Relaxed structures: In3Al3P2Sb4

One point defect at a time was put into In3Al3P2Sb4: P vacancy (next to 2 Al and 2 In); P vacancy (next to 3 Al and 1 In); Al-on-In antisite (next to 4 Sb). The perfect cell has 24 atoms. Its lattice was held, and the atoms relaxed.

In3Al3P2Sb4 (P1), relaxed in r2SCAN+D3(BJ)-ATM:
24
Lattice="0 -8.5949 0 -2.4984 4.2974 7.043 -8.7794 2.1487 -7.0553" pbc="T T T"
Al -8.719 -2.149 -6.858
Al -8.719 2.149 -6.858
P -8.409 -4.297 -5.631
P -8.409 0 -5.631
Al -9.831 -4.297 -3.66
Al -9.831 0 -3.66
Sb -5.487 -6.446 -3.156
Sb -5.487 -2.149 -3.156
Sb -9.597 -2.148 -2.036
Sb -9.597 2.149 -2.036
Al -7.123 -2.149 -1.051
Al -7.123 2.149 -1.051
Sb -2.388 -4.298 -0.736
Sb -2.388 -0.001 -0.736
P -6.834 -4.298 0.152
P -6.834 0 0.152
In -4.453 -4.297 1.093
In -4.453 0 1.093
In -8.448 0 2.187
In -8.448 4.298 2.187
Sb -3.602 -2.148 2.586
Sb -3.602 2.149 2.586
In -5.319 -2.15 4.692
In -5.319 2.148 4.692

A neutral P vacancy (next to 2 Al and 2 In) in In3Al3P2Sb4 (P1), 24-atom cell, relaxed in r2SCAN:
23
Lattice="0 -8.6304 0 -2.5086 4.3152 7.0711 -8.8156 2.1576 -7.0836" pbc="T T T"
Al -8.762 -2.168 -6.851
Al -8.632 -6.478 -6.841
P -8.354 -4.316 -5.602
P -8.39 -0.014 -5.604
Al -9.902 -0.039 -3.673
Al -9.806 -4.31 -3.634
Sb -5.393 -6.499 -3.119
Sb -5.317 -2.125 -3.123
Sb -9.469 -2.153 -1.98
Sb -9.612 2.116 -2.018
Al -7.079 1.896 -1.059
Al -6.964 -1.845 -1.044
Sb -2.279 0.006 -0.723
Sb -2.585 -4.328 -0.339
In -6.551 -4.296 -0.012
P -6.665 0.037 0.345
In -4.22 0.016 1.303
In -8.422 4.308 2.208
In -8.426 0.011 2.284
Sb -3.591 -2.54 2.422
Sb -3.504 2.521 2.469
In -5.176 -2.066 4.74
In -5.111 2.059 4.759

A neutral P vacancy (next to 2 Al and 2 In) in In3Al3P2Sb4 (P1), 24-atom cell, relaxed in PBEsol:
23
Lattice="0 -8.6024 0 -2.4997 4.3012 7.0337 -8.7699 2.1506 -7.0411" pbc="T T T"
Al -8.771 -2.156 -6.785
Al -8.617 2.141 -6.788
P -8.352 -4.298 -5.558
P -8.339 -0.021 -5.578
In -5.924 -4.278 -4.701
Al -9.783 -4.295 -3.588
Al -9.81 -0.046 -3.621
Sb -5.448 -6.56 -3.14
Sb -5.353 -2.028 -3.135
Sb -9.586 2.118 -1.966
Sb -9.422 -2.163 -1.929
Al -6.925 -1.875 -0.968
Al -7.046 1.941 -0.969
Sb -2.314 0.003 -0.714
Sb -2.693 -4.324 -0.334
In -5.943 -4.278 -0.051
P -6.666 0.037 0.403
In -4.236 0.018 1.344
In -8.247 4.289 1.915
Sb -3.563 -2.568 2.41
Sb -3.514 2.562 2.45
In -5.238 -2.075 4.674
In -5.166 2.048 4.709

A neutral P vacancy (next to 2 Al and 2 In) in In3Al3P2Sb4 (P1), 24-atom cell, relaxed in r2SCAN+D3(BJ)-ATM:
23
Lattice="0 -8.5949 0 -2.4984 4.2974 7.043 -8.7794 2.1487 -7.0553" pbc="T T T"
Al -8.747 -2.159 -6.821
Al -8.602 2.142 -6.812
P -8.331 -4.297 -5.58
P -8.355 -0.017 -5.586
Al -9.771 -4.292 -3.615
Al -9.851 -0.041 -3.649
Sb -5.387 -6.489 -3.12
Sb -5.306 -2.101 -3.12
Sb -9.426 -2.15 -1.962
Sb -9.58 2.11 -2
Al -6.929 -1.842 -1.028
Al -7.049 1.897 -1.044
Sb -2.278 0.006 -0.72
Sb -2.612 -4.311 -0.328
In -6.394 -4.277 -0.014
P -6.642 0.038 0.353
In -4.208 0.018 1.308
In -8.359 4.286 2.137
In -8.401 0.013 2.28
Sb -3.576 -2.534 2.418
Sb -3.496 2.522 2.46
In -5.172 -2.055 4.716
In -5.104 2.046 4.738

A neutral P vacancy (next to 3 Al and 1 In) in In3Al3P2Sb4 (P1), 24-atom cell, relaxed in r2SCAN:
23
Lattice="0 -8.6304 0 -2.5086 4.3152 7.0711 -8.8156 2.1576 -7.0836" pbc="T T T"
Al -8.565 2.11 -6.756
Al -8.454 -2.104 -6.736
P -8.285 0.014 -5.575
Al -9.841 0.011 -3.715
Sb -5.517 -6.2 -3.348
Sb -5.583 -2.395 -3.341
In -2.964 -2.229 -2.241
Sb -9.599 -2.106 -2.021
Sb -9.535 2.121 -2.031
Al -7.061 -2.166 -1.126
Al -7.006 2.173 -1.135
Sb -2.328 0.001 -0.668
Sb -2.162 -4.379 -0.642
P -6.793 -4.309 0.142
P -6.918 0.002 0.072
In -4.388 -4.283 1.052
In -4.545 -0.039 1.08
In -9.269 0.021 1.571
In -8.301 4.336 2.322
Sb -3.612 -2.148 2.64
Sb -3.764 2.144 2.635
Al -1.429 2.154 3.808
In -5.403 -2.145 4.744

A neutral P vacancy (next to 3 Al and 1 In) in In3Al3P2Sb4 (P1), 24-atom cell, relaxed in PBEsol:
23
Lattice="0 -8.6024 0 -2.4997 4.3012 7.0337 -8.7699 2.1506 -7.0411" pbc="T T T"
Al -8.412 -2.11 -6.672
Al -8.536 2.122 -6.683
P -8.236 0.012 -5.534
Al -9.775 0.002 -3.671
Al -10.055 4.291 -3.399
Sb -5.494 -6.157 -3.332
Sb -5.549 -2.414 -3.325
In -2.932 -2.21 -2.233
Sb -9.575 -2.121 -1.998
Sb -9.506 2.119 -2.009
Al -7.039 -2.163 -1.115
Al -6.982 2.16 -1.12
Sb -2.151 -4.356 -0.635
Sb -2.338 0.01 -0.643
P -6.779 -4.299 0.147
P -6.914 -0.004 0.082
In -4.387 -4.275 1.041
In -4.561 -0.029 1.092
In -9.245 0.027 1.591
In -8.26 4.319 2.326
Sb -3.587 -2.14 2.617
Sb -3.712 2.143 2.617
In -5.379 -2.133 4.715

A neutral P vacancy (next to 3 Al and 1 In) in In3Al3P2Sb4 (P1), 24-atom cell, relaxed in r2SCAN+D3(BJ)-ATM:
23
Lattice="0 -8.5949 0 -2.4984 4.2974 7.043 -8.7794 2.1487 -7.0553" pbc="T T T"
Al -8.412 -2.1 -6.7
Al -8.528 2.112 -6.72
P -8.248 0.017 -5.552
Al -9.796 0.011 -3.699
Sb -5.496 -6.167 -3.338
Sb -5.557 -2.392 -3.329
In -2.884 -6.436 -2.315
In -2.945 -2.222 -2.229
Sb -9.564 -2.098 -2.014
Sb -9.499 2.114 -2.024
Al -7.035 -2.157 -1.122
Al -6.98 2.164 -1.13
Sb -2.321 0 -0.656
Sb -2.144 -4.364 -0.635
P -6.77 -4.291 0.139
P -6.902 0.001 0.074
In -4.374 -4.264 1.043
In -4.54 -0.041 1.082
In -9.25 0.019 1.564
In -8.263 4.318 2.316
Sb -3.595 -2.14 2.63
Sb -3.743 2.136 2.62
Al -1.4 2.145 3.766

A neutral Al-on-In antisite (next to 4 Sb) in In3Al3P2Sb4 (P1), 24-atom cell, relaxed in r2SCAN:
24
Lattice="0 -8.6304 0 -2.5086 4.3152 7.0711 -8.8156 2.1576 -7.0836" pbc="T T T"
Al -8.763 -2.168 -6.903
Al -8.785 2.167 -6.905
P -8.479 0.008 -5.657
P -8.434 -4.324 -5.648
Al -9.87 -4.316 -3.672
Al -9.909 0.001 -3.668
Sb -5.525 -2.155 -3.181
Sb -5.399 -6.476 -3.138
Sb -9.634 -2.158 -2.043
Sb -9.607 2.158 -2.045
Al -7.149 -2.157 -1.053
Al -7.115 2.158 -1.06
Sb -2.416 -4.39 -0.809
Sb -2.427 0.075 -0.812
P -6.853 -4.313 0.16
P -6.846 -0.002 0.157
In -4.448 -4.304 1.101
In -4.448 -0.011 1.1
In -8.464 -0.019 2.205
In -8.493 4.335 2.199
Sb -3.615 2.157 2.6
Sb -3.702 -2.157 2.695
Al -5.351 -2.157 4.729
In -5.352 2.158 4.71

A neutral Al-on-In antisite (next to 4 Sb) in In3Al3P2Sb4 (P1), 24-atom cell, relaxed in PBEsol:
24
Lattice="0 -8.6024 0 -2.4997 4.3012 7.0337 -8.7699 2.1506 -7.0411" pbc="T T T"
Al -8.716 -2.16 -6.853
Al -8.737 2.16 -6.856
P -8.384 -4.309 -5.616
P -8.429 0.008 -5.625
Al -9.814 -4.302 -3.65
Al -9.853 0.002 -3.646
Sb -5.488 -2.147 -3.157
Sb -5.371 -6.456 -3.117
Sb -9.595 -2.151 -2.027
Sb -9.568 2.151 -2.028
Al -7.116 -2.15 -1.041
Al -7.083 2.151 -1.047
Sb -2.409 -4.373 -0.796
Sb -2.419 0.072 -0.801
P -6.83 -4.299 0.163
P -6.823 -0.002 0.16
In -4.441 -4.287 1.095
In -4.44 -0.016 1.093
In -8.423 -0.018 2.201
In -8.453 4.319 2.194
Sb -3.591 2.149 2.569
Sb -3.68 -2.15 2.675
Al -5.322 -2.15 4.705
In -5.312 2.15 4.68

A neutral Al-on-In antisite (next to 4 Sb) in In3Al3P2Sb4 (P1), 24-atom cell, relaxed in r2SCAN+D3(BJ)-ATM:
24
Lattice="0 -8.5949 0 -2.4984 4.2974 7.043 -8.7794 2.1487 -7.0553" pbc="T T T"
Al -8.725 -2.158 -6.874
Al -8.746 2.158 -6.876
P -8.399 -4.306 -5.627
P -8.444 0.008 -5.636
Al -9.827 -4.299 -3.658
Al -9.867 0.001 -3.653
Sb -5.502 -2.145 -3.167
Sb -5.377 -6.449 -3.124
Sb -9.597 -2.149 -2.034
Sb -9.569 2.149 -2.037
Al -7.087 2.149 -1.055
Al -7.121 -2.148 -1.048
Sb -2.405 -4.372 -0.802
Sb -2.416 0.075 -0.807
P -6.828 -4.295 0.158
P -6.821 -0.002 0.154
In -4.433 -4.286 1.096
In -4.433 -0.012 1.095
In -8.429 -0.02 2.196
In -8.459 4.317 2.19
Sb -3.597 2.148 2.588
Sb -3.684 -2.148 2.685
Al -5.328 -2.148 4.71
In -5.329 2.148 4.691
